Relaxed structures: Ta2VSi6

Films of Ta2VSi6 with (001) faces were cut to different thicknesses. Each has the bulk's composition, and bare surfaces. Indices refer to the conventional cell of the ordered crystal (C222). On the hexagonal axes of the simpler crystal in which V and Ta aren't told apart, (001) is of the type {0001}. The in-plane lattice was held at the bulk's, and all atoms relaxed.

The (001) surface of Ta2VSi6 (C222), 6.5 Å film, relaxed in PBE (GPAW):
9
Lattice="4.7625 0 0 -2.3356 4.0978 0 0 0 17.3802" pbc="T T F"
Si -0.031 1.416 6.479
Si 2.457 2.681 6.479
Ta 2.381 0 6.572
Si 1.128 0.643 8.69
V -1.168 2.049 8.69
Si 1.299 3.455 8.69
Ta 1.213 2.049 10.808
Si 3.559 0.748 10.902
Si -1.132 3.35 10.902

The (001) surface of Ta2VSi6 (C222), 13.0 Å film, relaxed in PBE (GPAW):
18
Lattice="4.7625 0 0 -2.3356 4.0978 0 0 0 23.9016" pbc="T T F"
Ta 2.381 0 6.549
Si -0.04 1.418 6.47
Si 2.467 2.68 6.47
Si 1.133 0.643 8.654
V -1.168 2.049 8.713
Si 1.294 3.454 8.654
Si 3.626 0.675 10.815
Si -1.199 3.423 10.815
Ta 1.213 2.049 10.868
Ta 2.381 0 13.034
Si -0.001 1.322 13.086
Si 2.428 2.776 13.086
Si 1.131 0.647 15.247
V -1.168 2.049 15.189
Si 1.296 3.451 15.247
Si 3.563 0.757 17.432
Ta 1.213 2.049 17.353
Si -1.136 3.34 17.432

The (001) surface of Ta2VSi6 (C222), 19.6 Å film, relaxed in PBE (GPAW):
27
Lattice="4.7625 0 0 -2.3356 4.0978 0 0 0 30.423" pbc="T T F"
Ta 2.381 0 6.541
Si -0.041 1.418 6.464
Si 2.468 2.68 6.464
Si 1.133 0.643 8.646
Si 1.294 3.455 8.646
V -1.168 2.049 8.71
Si 3.627 0.67 10.804
Si -1.2 3.427 10.804
Ta 1.213 2.049 10.861
Ta 2.381 0 13.019
Si -0.015 1.32 13.07
Si 2.442 2.777 13.07
Si 1.138 0.649 15.211
V -1.168 2.049 15.211
Si 1.288 3.449 15.211
Si 3.634 0.686 17.353
Ta 1.213 2.049 17.404
Si -1.207 3.412 17.353
Ta 2.381 0 19.562
Si 0.002 1.319 19.619
Si 2.425 2.779 19.619
V -1.168 2.049 21.713
Si 1.131 0.647 21.777
Si 1.296 3.45 21.777
Ta 1.213 2.049 23.882
Si 3.563 0.758 23.959
Si -1.136 3.34 23.959
